Relaxed structures: Mo3Ge

One point defect at a time was put into Mo3Ge: Mo vacancy; Ge vacancy. The perfect cell has 32 atoms. Its lattice was held, and the atoms relaxed.

A neutral Mo vacancy in Mo3Ge (Pm-3n), 32-atom cell, relaxed in LDA (Quantum ESPRESSO):
{"group": "I-4m2", "cell": {"a": 9.75, "c": 9.75}, "sites": [["Ge", "8i", 0, 0.2406, 0.3816], ["Ge", "8i", 0, 0.2464, 0.8765], ["Mo", "2a", 0, 0, 0], ["Mo", "2c", 0, 0.5, 0.25], ["Mo", "2d", 0, 0.5, 0.75], ["Mo", "4e", 0, 0, 0.2613], ["Mo", "4f", 0, 0.5, 0.5001], ["Mo", "16j", 0.1247, 0.2507, 0.1268], ["Mo", "16j", 0.1249, 0.2506, 0.6268]]}

A neutral Ge vacancy in Mo3Ge (Pm-3n), 32-atom cell, relaxed in LDA (Quantum ESPRESSO):
{"group": "Im-3", "cell": {"a": 9.75}, "sites": [["Ge", "6b", 0, 0, 0.5], ["Ge", "8c", 0.25, 0.25, 0.25], ["Mo", "24g", 0, 0.1235, 0.2449], ["Mo", "24g", 0, 0.3742, 0.2494]]}
